Computed properties of Sr3Hf2NbO9 (P-3m1)

This crystal was built from Sr3Hf2ZrO9 (P-3m1; itself made from SrHfO3 by substitution) by replacing Zr by Sn, then replacing Sn by Nb.

Method
VASP relaxed the cell in PBEsol, with PBE PAW potentials (O, Sr_sv, Nb_sv, Hf_pv), a 520 eV cutoff, Gaussian smearing of 0.1 eV. A copy was also relaxed with the machine-learned potential SevenNet-0.

Computing times, on virtual CPUs of a shared server
Method | k-points | One run
PBEsol (VASP) | 7×7×5 | 3 min on 2 CPUs
SevenNet-0 | n/a | under 1 s on 1 CPU
One run is the wall time to compute the 15-atom cell from scratch, at fixed geometry with those k-points, plus any analysis of its bands, orbitals and charges, which differs between methods.

A machine-learned potential finds that this structure, once disturbed, distorts and gains at least 14 meV per atom. The density of states is a broadened average over interpolated bands, and can be 20% or more from the value at the Fermi level itself.

Structure
The crystal is trigonal (P-3m1). Its primitive cell in POSCAR format:
Sr3Hf2NbO9
1.0
-2.8783 4.9854 0
-2.8783 -4.9854 0
0 0 7.0452
O Sr Nb Hf
9 3 1 2
Direct
0.5 0 0
0.1648 0.8352 0.3368
0.6705 0.8352 0.3368
0.1648 0.3295 0.3368
0.8352 0.1648 0.6632
0.3295 0.1648 0.6632
0.8352 0.6705 0.6632
0.5 0.5 0
0 0.5 0
0.6667 0.3333 0.3331
0.3333 0.6667 0.6669
0 0 0
0 0 0.5
0.3333 0.6667 0.1682
0.6667 0.3333 0.8318

Properties
Property | Method and value
Formation energy (eV/atom) | PBEsol gives −3.279, SevenNet-0 gives −3.164
Volume per atom (Å³) | PBEsol gives 13.48, SevenNet-0 gives 14.04
Bulk modulus (GPa) | SevenNet-0 gives 157
Density of states within 0.4 eV of E_F (states/eV per atom) | PBEsol gives 0.20

It has no band gap in PBEsol, and the states at the Fermi level are mainly Nb d and Hf d.

Stability
At 0 K, SevenNet-0 finds it unstable, with imaginary vibration at the zone centre (down to 82i cm⁻¹).